Relaxed structures: SrAuO2

One point defect at a time was put into SrAuO2: O vacancy (5-fold site); O vacancy (4-fold site); Sr vacancy. The perfect cell has 24 atoms. Its lattice was held, and the atoms relaxed.

A neutral O vacancy (5-fold site) in SrAuO2 (C2/m), 24-atom cell, relaxed in r2SCAN:
23
Lattice="-3.5458 4.9267 -3.6266 3.5458 4.9267 3.6266 7.0876 0 -3.6171" pbc="T T T"
Au 3.549 4.879 -5.431
O 5.336 4.86 -4.458
Sr 5.338 7.337 -3.672
Sr 5.306 2.394 -3.589
Sr 1.854 2.657 -3.495
O 1.776 5.214 -2.802
O 5.314 9.736 -2.791
O 0.003 1.987 -1.828
O 7.084 1.987 -1.789
O 3.544 2.522 -1.809
Au 0.011 4.985 -1.833
Au 7.076 4.985 -1.784
Au 3.544 5.28 -1.809
O -0.011 7.786 -1.8
O 7.099 7.786 -1.817
Au 3.544 9.657 -1.809
O 5.312 5.214 -0.815
O 1.773 9.736 -0.826
Sr 5.233 2.657 -0.122
Sr 1.782 2.394 -0.028
Sr 1.749 7.337 0.055
O 1.751 4.86 0.841
Au 3.538 4.879 1.814

A neutral O vacancy (5-fold site) in SrAuO2 (C2/m), 24-atom cell, relaxed in PBEsol:
23
Lattice="-3.5243 4.8908 -3.6019 3.5243 4.8908 3.6019 7.0448 0 -3.5928" pbc="T T T"
Au 3.53 4.846 -5.393
O 5.312 4.826 -4.42
Sr 5.275 2.379 -3.565
Sr 5.304 7.285 -3.645
Sr 1.841 2.634 -3.475
O 1.766 5.169 -2.791
O 5.281 9.667 -2.779
O 0.004 1.985 -1.816
O 7.041 1.985 -1.776
O 3.522 2.502 -1.796
Au 0.014 4.949 -1.822
Au 7.031 4.949 -1.771
Au 3.522 5.224 -1.796
O -0.013 7.721 -1.789
O 7.058 7.721 -1.804
Au 3.522 9.598 -1.796
O 5.279 5.169 -0.802
O 1.764 9.667 -0.814
Sr 5.204 2.634 -0.118
Sr 1.77 2.379 -0.028
Sr 1.74 7.285 0.052
O 1.733 4.826 0.827
Au 3.515 4.846 1.8

A neutral O vacancy (4-fold site) in SrAuO2 (C2/m), 24-atom cell, relaxed in r2SCAN:
23
Lattice="-3.5458 4.9267 -3.6266 3.5458 4.9267 3.6266 7.0876 0 -3.6171" pbc="T T T"
O 1.537 4.927 -6.15
Au 3.482 4.927 -5.442
O 5.32 4.927 -4.585
Sr 5.325 2.326 -3.664
Sr 5.325 7.527 -3.664
O 1.76 4.927 -2.913
Au -0.054 4.927 -2.011
O 3.551 2.898 -1.868
Au 3.527 4.927 -1.882
O 3.551 6.955 -1.868
O 7.092 2.028 -1.849
Au 7.034 4.927 -1.764
O 7.092 7.825 -1.849
O 0.211 2.025 -1.738
O 0.211 7.828 -1.738
O 5.247 4.927 -0.843
Sr 5.322 2.426 -0.055
Sr 5.322 7.427 -0.055
Sr 1.823 2.684 0.042
Sr 1.823 7.17 0.042
O 1.784 4.927 1.055
Au 3.923 4.927 1.91
Au 6.604 4.927 1.923

A neutral O vacancy (4-fold site) in SrAuO2 (C2/m), 24-atom cell, relaxed in PBEsol:
23
Lattice="-3.5243 4.8908 -3.6019 3.5243 4.8908 3.6019 7.0448 0 -3.5928" pbc="T T T"
O 1.51 4.891 -6.114
Au 3.451 4.891 -5.412
O 5.294 4.891 -4.575
Sr 5.291 2.317 -3.633
Sr 5.291 7.464 -3.633
O 1.758 4.891 -2.915
Au -0.054 4.891 -2.032
O 3.532 2.868 -1.851
Au 3.509 4.891 -1.87
O 3.532 6.914 -1.851
O 7.043 2.024 -1.836
Au 7.005 4.891 -1.753
O 7.043 7.758 -1.836
O 0.205 2.018 -1.719
O 0.205 7.764 -1.719
O 5.228 4.891 -0.833
Sr 5.292 2.42 -0.044
Sr 1.811 2.651 0.045
Sr 1.811 7.13 0.045
Sr 5.292 7.361 -0.044
O 1.784 4.891 1.034
Au 3.891 4.891 1.904
Au 6.569 4.891 1.939

A neutral Sr vacancy in SrAuO2 (C2/m), 24-atom cell, relaxed in r2SCAN:
23
Lattice="-3.5458 4.9267 -3.6266 3.5458 4.9267 3.6266 7.0876 0 -3.6171" pbc="T T T"
Au 0.007 4.932 -5.391
Au 3.542 4.927 -5.432
O 5.329 4.872 -4.569
O -1.775 4.941 -4.499
Sr 5.315 2.463 -3.619
Sr 2.115 7.436 -3.615
O 5.302 0.055 -2.668
O 1.772 4.912 -2.748
O 0.208 7.909 -2.074
O 7.091 1.978 -1.969
Au -0.01 4.921 -1.856
O -0.048 2.027 -1.784
O 3.591 2.9 -1.836
Au 3.527 4.902 -1.758
Au 7.088 4.927 -1.805
O 7.085 7.875 -1.642
O 3.335 6.871 -1.546
O 5.329 4.929 -0.841
Sr 5.223 7.404 -0.094
Sr 1.428 7.344 -0.005
Sr 1.866 2.45 0.1
O 1.76 4.925 0.847
Au 3.562 4.952 1.765

A neutral Sr vacancy in SrAuO2 (C2/m), 24-atom cell, relaxed in PBEsol:
23
Lattice="-3.5243 4.8908 -3.6019 3.5243 4.8908 3.6019 7.0448 0 -3.5928" pbc="T T T"
Au 0.007 4.901 -5.353
Au 3.521 4.891 -5.395
O 5.301 4.839 -4.526
O -1.763 4.905 -4.459
Sr 5.283 2.445 -3.594
Sr 2.098 7.382 -3.59
O 5.265 0.051 -2.663
O 1.76 4.877 -2.739
O 0.206 7.84 -2.056
O 7.047 1.973 -1.955
O -0.048 2.019 -1.774
O 3.569 2.872 -1.822
Au -0.01 4.88 -1.845
Au 7.045 4.891 -1.793
Au 3.505 4.868 -1.745
O 7.044 7.808 -1.632
O 3.316 6.832 -1.54
O 5.302 4.894 -0.826
Sr 5.191 7.351 -0.094
Sr 1.424 7.29 -0.006
Sr 1.855 2.43 0.1
O 1.744 4.887 0.832
Au 3.541 4.914 1.751
